Relaxed structures: Cd2ZnS2Se

Films of Cd2ZnS2Se with (100) faces were cut to different thicknesses. Each has the bulk's composition, and bare surfaces. Indices refer to the conventional cell of the ordered crystal (Imm2). The in-plane lattice was held at the bulk's, and all atoms relaxed.

The (100) surface of Cd2ZnS2Se (Imm2), 4.1 Å film, relaxed in PBEsol (Quantum ESPRESSO):
12
Lattice="12.1565 0 0 0 5.7947 0 0 0 15.035" pbc="T T F"
Se 0 1.493 6.147
S 4.199 1.747 6.411
S 7.957 1.747 6.411
Cd 2.04 2.695 7.153
Cd 10.116 2.695 7.153
Zn 6.078 2.662 7.273
Zn 0 5.559 7.762
Cd 4.038 5.592 7.882
Cd 8.119 5.592 7.882
S 1.879 4.644 8.624
S 10.277 4.644 8.624
Se 6.078 4.39 8.888

The (100) surface of Cd2ZnS2Se (Imm2), 6.1 Å film, relaxed in PBEsol (Quantum ESPRESSO):
18
Lattice="12.1565 0 0 0 5.7947 0 0 0 17.0701" pbc="T T F"
Se 0 1.32 6.361
S 4.168 1.545 6.358
S 7.988 1.545 6.358
Zn 6.078 2.575 6.92
Cd 2.081 2.728 6.885
Cd 10.076 2.728 6.885
Zn 0 0.175 8.535
Cd 4.034 0.245 8.535
Cd 8.123 0.245 8.535
Se 6.078 4.356 8.535
S 1.931 4.606 8.535
S 10.226 4.606 8.535
Zn 6.078 2.575 10.15
Cd 2.081 2.728 10.185
Cd 10.076 2.728 10.185
Se 0 1.32 10.709
S 4.168 1.545 10.712
S 7.988 1.545 10.712

The (100) surface of Cd2ZnS2Se (Imm2), 8.1 Å film, relaxed in PBEsol (Quantum ESPRESSO):
24
Lattice="12.1565 0 0 0 5.7947 0 0 0 19.1051" pbc="T T F"
Se 0 1.302 6.284
S 4.187 1.581 6.34
S 7.97 1.581 6.34
Cd 2.068 2.647 7.001
Zn 6.078 2.572 7.043
Cd 10.088 2.647 7.001
Zn 0 0.03 8.343
Cd 4.036 0.16 8.385
Cd 8.12 0.16 8.385
S 1.937 4.542 8.588
S 10.219 4.542 8.588
Se 6.078 4.313 8.682
Se 0 1.416 10.423
S 4.141 1.644 10.517
S 8.016 1.644 10.517
Cd 2.042 3.057 10.72
Cd 10.115 3.057 10.72
Zn 6.078 2.928 10.762
Zn 0 5.469 12.062
Cd 4.01 5.544 12.104
Cd 8.147 5.544 12.104
Se 6.078 4.2 12.821
S 1.891 4.478 12.766
S 10.265 4.478 12.766
